Relaxed structures: Ga5P2Sb3

In Ga5P2Sb3, every Ga atom was replaced by Al or In. Each began in the structure of Ga5P2Sb3, and the atoms and the lattice relaxed within its symmetry.

Ga5P2Sb3 (R3m), relaxed in PBEsol (our DFT code):
{"group": "R3m", "cell": {"a": 4.136, "c": 50.749}, "sites": [["Ga", "3a", 0, 0, 0.2023], ["Ga", "3a", 0, 0, 0.4048], ["Ga", "3a", 0, 0, 0.5951], ["Ga", "3a", 0, 0, 0.7975], ["Ga", "3a", 0, 0, 0.9997], ["P", "3a", 0, 0, 0.5488], ["P", "3a", 0, 0, 0.7511], ["Sb", "3a", 0, 0, 0.1502], ["Sb", "3a", 0, 0, 0.3524], ["Sb", "3a", 0, 0, 0.9481]]}

Ga5P2Sb3 (R3m), relaxed in GAM (VASP):
{"group": "R3m", "cell": {"a": 4.244, "c": 52.066}, "sites": [["Ga", "3a", 0, 0, 0.0001], ["Ga", "3a", 0, 0, 0.2029], ["Ga", "3a", 0, 0, 0.4049], ["Ga", "3a", 0, 0, 0.5952], ["Ga", "3a", 0, 0, 0.7978], ["P", "3a", 0, 0, 0.2487], ["P", "3a", 0, 0, 0.4508], ["Sb", "3a", 0, 0, 0.052], ["Sb", "3a", 0, 0, 0.6476], ["Sb", "3a", 0, 0, 0.8501]]}

Ga5P2Sb3 (R3m), relaxed in r2SCAN+rVV10 (our DFT code):
{"group": "R3m", "cell": {"a": 4.133, "c": 50.722}, "sites": [["Ga", "3a", 0, 0, 0.2022], ["Ga", "3a", 0, 0, 0.4044], ["Ga", "3a", 0, 0, 0.5954], ["Ga", "3a", 0, 0, 0.7976], ["Ga", "3a", 0, 0, 0.9997], ["P", "3a", 0, 0, 0.549], ["P", "3a", 0, 0, 0.7512], ["Sb", "3a", 0, 0, 0.1501], ["Sb", "3a", 0, 0, 0.3522], ["Sb", "3a", 0, 0, 0.9481]]}

Ga5P2Sb3 (R3m), relaxed in HSE06 (our DFT code):
{"group": "R3m", "cell": {"a": 4.153, "c": 50.988}, "sites": [["Ga", "3a", 0, 0, 0.0002], ["Ga", "3a", 0, 0, 0.2023], ["Ga", "3a", 0, 0, 0.4043], ["Ga", "3a", 0, 0, 0.5959], ["Ga", "3a", 0, 0, 0.7979], ["P", "3a", 0, 0, 0.2488], ["P", "3a", 0, 0, 0.4508], ["Sb", "3a", 0, 0, 0.0519], ["Sb", "3a", 0, 0, 0.6479], ["Sb", "3a", 0, 0, 0.8499]]}

Ga5P2Sb3 (R3m), relaxed in PBE0-1/3 (our DFT code):
{"group": "R3m", "cell": {"a": 4.133, "c": 50.82}, "sites": [["Ga", "3a", 0, 0, 0.2021], ["Ga", "3a", 0, 0, 0.4041], ["Ga", "3a", 0, 0, 0.5957], ["Ga", "3a", 0, 0, 0.7976], ["Ga", "3a", 0, 0, 0.9997], ["P", "3a", 0, 0, 0.5492], ["P", "3a", 0, 0, 0.7512], ["Sb", "3a", 0, 0, 0.1501], ["Sb", "3a", 0, 0, 0.3521], ["Sb", "3a", 0, 0, 0.9481]]}

Al5P2Sb3 (R3m), relaxed in GAM (VASP):
{"group": "R3m", "cell": {"a": 4.199, "c": 51.777}, "sites": [["Al", "3a", 0, 0, 0.2024], ["Al", "3a", 0, 0, 0.405], ["Al", "3a", 0, 0, 0.5947], ["Al", "3a", 0, 0, 0.7971], ["Al", "3a", 0, 0, 0.9998], ["P", "3a", 0, 0, 0.5488], ["P", "3a", 0, 0, 0.7513], ["Sb", "3a", 0, 0, 0.1503], ["Sb", "3a", 0, 0, 0.3527], ["Sb", "3a", 0, 0, 0.9478]]}

Al5P2Sb3 (R3m), relaxed in PBE0-1/3 (our DFT code):
{"group": "R3m", "cell": {"a": 4.148, "c": 51.081}, "sites": [["Al", "3a", 0, 0, 0.2023], ["Al", "3a", 0, 0, 0.4046], ["Al", "3a", 0, 0, 0.5951], ["Al", "3a", 0, 0, 0.7974], ["Al", "3a", 0, 0, 0.9998], ["P", "3a", 0, 0, 0.5487], ["P", "3a", 0, 0, 0.751], ["Sb", "3a", 0, 0, 0.1504], ["Sb", "3a", 0, 0, 0.3526], ["Sb", "3a", 0, 0, 0.9481]]}

In5P2Sb3 (R3m), relaxed in r2SCAN (our DFT code):
{"group": "R3m", "cell": {"a": 4.452, "c": 54.706}, "sites": [["In", "3a", 0, 0, 0.2021], ["In", "3a", 0, 0, 0.4043], ["In", "3a", 0, 0, 0.5956], ["In", "3a", 0, 0, 0.7977], ["In", "3a", 0, 0, 0.9998], ["P", "3a", 0, 0, 0.5488], ["P", "3a", 0, 0, 0.7509], ["Sb", "3a", 0, 0, 0.1503], ["Sb", "3a", 0, 0, 0.3524], ["Sb", "3a", 0, 0, 0.9483]]}

In5P2Sb3 (R3m), relaxed in PBEsol (our DFT code):
{"group": "R3m", "cell": {"a": 4.427, "c": 54.431}, "sites": [["In", "3a", 0, 0, 0.2022], ["In", "3a", 0, 0, 0.4046], ["In", "3a", 0, 0, 0.5953], ["In", "3a", 0, 0, 0.7976], ["In", "3a", 0, 0, 0.9998], ["P", "3a", 0, 0, 0.5485], ["P", "3a", 0, 0, 0.7508], ["Sb", "3a", 0, 0, 0.1504], ["Sb", "3a", 0, 0, 0.3526], ["Sb", "3a", 0, 0, 0.9483]]}

In5P2Sb3 (R3m), relaxed in GAM (VASP):
{"group": "R3m", "cell": {"a": 4.553, "c": 55.907}, "sites": [["In", "3a", 0, 0, 0.0002], ["In", "3a", 0, 0, 0.2025], ["In", "3a", 0, 0, 0.4049], ["In", "3a", 0, 0, 0.5954], ["In", "3a", 0, 0, 0.7979], ["P", "3a", 0, 0, 0.2487], ["P", "3a", 0, 0, 0.451], ["Sb", "3a", 0, 0, 0.052], ["Sb", "3a", 0, 0, 0.6476], ["Sb", "3a", 0, 0, 0.8499]]}

In5P2Sb3 (R3m), relaxed in r2SCAN+rVV10 (our DFT code):
{"group": "R3m", "cell": {"a": 4.43, "c": 54.466}, "sites": [["In", "3a", 0, 0, 0.2021], ["In", "3a", 0, 0, 0.4043], ["In", "3a", 0, 0, 0.5955], ["In", "3a", 0, 0, 0.7977], ["In", "3a", 0, 0, 0.9997], ["P", "3a", 0, 0, 0.5487], ["P", "3a", 0, 0, 0.7508], ["Sb", "3a", 0, 0, 0.1503], ["Sb", "3a", 0, 0, 0.3524], ["Sb", "3a", 0, 0, 0.9483]]}

In5P2Sb3 (R3m), relaxed in HSE06 (our DFT code):
{"group": "R3m", "cell": {"a": 4.445, "c": 54.626}, "sites": [["In", "3a", 0, 0, 0.0002], ["In", "3a", 0, 0, 0.2022], ["In", "3a", 0, 0, 0.4043], ["In", "3a", 0, 0, 0.5959], ["In", "3a", 0, 0, 0.798], ["P", "3a", 0, 0, 0.2491], ["P", "3a", 0, 0, 0.4511], ["Sb", "3a", 0, 0, 0.0517], ["Sb", "3a", 0, 0, 0.6477], ["Sb", "3a", 0, 0, 0.8497]]}

In5P2Sb3 (R3m), relaxed in PBE0-1/3 (our DFT code):
{"group": "R3m", "cell": {"a": 4.421, "c": 54.389}, "sites": [["In", "3a", 0, 0, 0.202], ["In", "3a", 0, 0, 0.404], ["In", "3a", 0, 0, 0.5958], ["In", "3a", 0, 0, 0.7977], ["In", "3a", 0, 0, 0.9998], ["P", "3a", 0, 0, 0.5489], ["P", "3a", 0, 0, 0.7509], ["Sb", "3a", 0, 0, 0.1503], ["Sb", "3a", 0, 0, 0.3523], ["Sb", "3a", 0, 0, 0.9483]]}

Al5P2Sb3 (R3m), held on the lattice of Ga5P2Sb3, relaxed in r2SCAN (our DFT code):
{"group": "R3m", "cell": {"a": 4.15, "c": 50.908}, "sites": [["Al", "3a", 0, 0, 0.2023], ["Al", "3a", 0, 0, 0.4047], ["Al", "3a", 0, 0, 0.5951], ["Al", "3a", 0, 0, 0.7974], ["Al", "3a", 0, 0, 0.9999], ["P", "3a", 0, 0, 0.5486], ["P", "3a", 0, 0, 0.751], ["Sb", "3a", 0, 0, 0.1504], ["Sb", "3a", 0, 0, 0.3527], ["Sb", "3a", 0, 0, 0.948]]}

Al5P2Sb3 (R3m), held on the lattice of Ga5P2Sb3, relaxed in PBEsol (our DFT code):
{"group": "R3m", "cell": {"a": 4.136, "c": 50.748}, "sites": [["Al", "3a", 0, 0, 0.0001], ["Al", "3a", 0, 0, 0.2026], ["Al", "3a", 0, 0, 0.405], ["Al", "3a", 0, 0, 0.5952], ["Al", "3a", 0, 0, 0.7976], ["P", "3a", 0, 0, 0.2492], ["P", "3a", 0, 0, 0.4515], ["Sb", "3a", 0, 0, 0.052], ["Sb", "3a", 0, 0, 0.6472], ["Sb", "3a", 0, 0, 0.8496]]}

Al5P2Sb3 (R3m), held on the lattice of Ga5P2Sb3, relaxed in GAM (VASP):
{"group": "R3m", "cell": {"a": 4.244, "c": 52.064}, "sites": [["Al", "3a", 0, 0, 0.2024], ["Al", "3a", 0, 0, 0.4049], ["Al", "3a", 0, 0, 0.5948], ["Al", "3a", 0, 0, 0.7971], ["Al", "3a", 0, 0, 0.9999], ["P", "3a", 0, 0, 0.549], ["P", "3a", 0, 0, 0.7514], ["Sb", "3a", 0, 0, 0.1501], ["Sb", "3a", 0, 0, 0.3526], ["Sb", "3a", 0, 0, 0.9478]]}

Al5P2Sb3 (R3m), held on the lattice of Ga5P2Sb3, relaxed in HSE06 (our DFT code):
{"group": "R3m", "cell": {"a": 4.153, "c": 50.989}, "sites": [["Al", "3a", 0, 0, 0.2023], ["Al", "3a", 0, 0, 0.4047], ["Al", "3a", 0, 0, 0.5951], ["Al", "3a", 0, 0, 0.7974], ["Al", "3a", 0, 0, 0.9999], ["P", "3a", 0, 0, 0.5487], ["P", "3a", 0, 0, 0.751], ["Sb", "3a", 0, 0, 0.1504], ["Sb", "3a", 0, 0, 0.3526], ["Sb", "3a", 0, 0, 0.948]]}

Al5P2Sb3 (R3m), held on the lattice of Ga5P2Sb3, relaxed in PBE0-1/3 (our DFT code):
{"group": "R3m", "cell": {"a": 4.133, "c": 50.823}, "sites": [["Al", "3a", 0, 0, 0.2023], ["Al", "3a", 0, 0, 0.4046], ["Al", "3a", 0, 0, 0.5951], ["Al", "3a", 0, 0, 0.7974], ["Al", "3a", 0, 0, 0.9998], ["P", "3a", 0, 0, 0.5486], ["P", "3a", 0, 0, 0.751], ["Sb", "3a", 0, 0, 0.1504], ["Sb", "3a", 0, 0, 0.3527], ["Sb", "3a", 0, 0, 0.9481]]}
